Relaxed structures: MgZr2In

Films of MgZr2In with (100) faces were cut to different thicknesses. Each has the bulk's composition, and bare surfaces. Indices refer to the conventional cell of the ordered crystal (I4/mmm). On the tetragonal axes of the simpler crystal in which Mg and In aren't told apart, (100) is of the type {110}. The in-plane lattice was held at the bulk's, and all atoms relaxed.

MgZr2In (I4/mmm), relaxed in PBEsol:
{"group": "I4/mmm", "cell": {"a": 4.367, "c": 8.856}, "sites": [["In", "2b", 0, 0, 0.5], ["Mg", "2a", 0, 0, 0], ["Zr", "4d", 0, 0.5, 0.25]]}

The (100) surface of MgZr2In (I4/mmm), 4.4 Å film, relaxed in r2SCAN:
8
Lattice="4.4266 0 0 0 8.9105 0 0 0 15.1833" pbc="T T F"
Mg 2.213 4.455 6.351
Zr 0 2.018 6.575
Zr 0 6.893 6.575
In 2.213 0 6.735
In 0 4.455 8.449
Zr 2.213 2.437 8.608
Zr 2.213 6.473 8.608
Mg 0 0 8.832

The (100) surface of MgZr2In (I4/mmm), 4.4 Å film, relaxed in PBEsol:
8
Lattice="4.3671 0 0 0 8.856 0 0 0 15.1833" pbc="T T F"
Mg 2.184 4.428 6.337
Zr 0 2.023 6.587
Zr 0 6.833 6.587
In 2.184 0 6.721
In 0 4.428 8.463
Zr 2.184 2.405 8.596
Zr 2.184 6.451 8.596
Mg 0 0 8.847

The (100) surface of MgZr2In (I4/mmm), 6.5 Å film, relaxed in r2SCAN:
12
Lattice="4.4266 0 0 0 8.9105 0 0 0 17.3665" pbc="T T F"
Mg 2.213 4.455 6.418
In 2.213 0 6.48
Zr 0 2.126 6.585
Zr 0 6.785 6.585
Mg 0 0 8.683
Zr 2.213 2.262 8.683
In 0 4.455 8.683
Zr 2.213 6.649 8.683
Zr 0 2.126 10.781
Zr 0 6.785 10.781
In 2.213 0 10.886
Mg 2.213 4.455 10.948

The (100) surface of MgZr2In (I4/mmm), 6.5 Å film, relaxed in PBEsol:
12
Lattice="4.3671 0 0 0 8.856 0 0 0 17.3665" pbc="T T F"
Mg 2.184 4.428 6.393
In 2.184 0 6.518
Zr 0 2.126 6.633
Zr 0 6.73 6.633
Mg 0 0 8.683
Zr 2.184 2.278 8.683
In 0 4.428 8.683
Zr 2.184 6.578 8.683
Zr 0 2.126 10.733
Zr 0 6.73 10.733
In 2.184 0 10.849
Mg 2.184 4.428 10.973

The (100) surface of MgZr2In (I4/mmm), 8.7 Å film, relaxed in r2SCAN:
16
Lattice="4.4266 0 0 0 8.9105 0 0 0 19.5498" pbc="T T F"
Mg 2.213 4.455 6.449
In 2.213 0 6.485
Zr 0 2.111 6.546
Zr 0 6.8 6.546
In 0 4.455 8.577
Mg 0 0 8.698
Zr 2.213 2.2 8.696
Zr 2.213 6.711 8.696
Zr 0 2.256 10.854
Mg 2.213 4.455 10.851
Zr 0 6.655 10.854
In 2.213 0 10.973
Zr 2.213 2.345 13.004
Zr 2.213 6.566 13.004
Mg 0 0 13.101
In 0 4.455 13.064

The (100) surface of MgZr2In (I4/mmm), 8.7 Å film, relaxed in PBEsol:
16
Lattice="4.3671 0 0 0 8.856 0 0 0 19.5498" pbc="T T F"
In 2.184 0 6.521
Mg 2.184 4.428 6.454
Zr 0 2.11 6.589
Zr 0 6.746 6.589
In 0 4.428 8.597
Mg 0 0 8.713
Zr 2.184 2.189 8.706
Zr 2.184 6.667 8.706
Zr 0 2.239 10.844
Mg 2.184 4.428 10.837
Zr 0 6.617 10.844
In 2.184 0 10.953
Zr 2.184 2.318 12.961
In 0 4.428 13.029
Zr 2.184 6.538 12.961
Mg 0 0 13.096

The (100) surface of MgZr2In (I4/mmm), 10.9 Å film, relaxed in r2SCAN:
20
Lattice="4.4266 0 0 0 8.9105 0 0 0 21.733" pbc="T T F"
Mg 2.213 4.455 6.4
In 2.213 0 6.476
Zr 0 2.096 6.538
Zr 0 6.815 6.538
In 0 4.455 8.575
Mg 0 0 8.713
Zr 2.213 2.246 8.679
Zr 2.213 6.665 8.679
In 2.213 0 10.867
Zr 0 2.288 10.867
Mg 2.213 4.455 10.867
Zr 0 6.622 10.867
Mg 0 0 13.02
Zr 2.213 2.246 13.054
Zr 2.213 6.665 13.054
In 0 4.455 13.158
Zr 0 2.096 15.195
Zr 0 6.815 15.195
In 2.213 0 15.257
Mg 2.213 4.455 15.333

The (100) surface of MgZr2In (I4/mmm), 10.9 Å film, relaxed in PBEsol:
20
Lattice="4.3671 0 0 0 8.856 0 0 0 21.733" pbc="T T F"
Mg 2.184 4.428 6.414
In 2.184 0 6.537
Zr 0 2.095 6.612
Zr 0 6.761 6.612
In 0 4.428 8.607
Zr 2.184 2.238 8.707
Zr 2.184 6.618 8.707
Mg 0 0 8.753
In 2.184 0 10.867
Zr 0 2.287 10.867
Mg 2.184 4.428 10.867
Zr 0 6.569 10.867
Mg 0 0 12.98
Zr 2.184 2.238 13.026
Zr 2.184 6.618 13.026
In 0 4.428 13.126
Zr 0 2.095 15.121
Zr 0 6.761 15.121
In 2.184 0 15.196
Mg 2.184 4.428 15.319
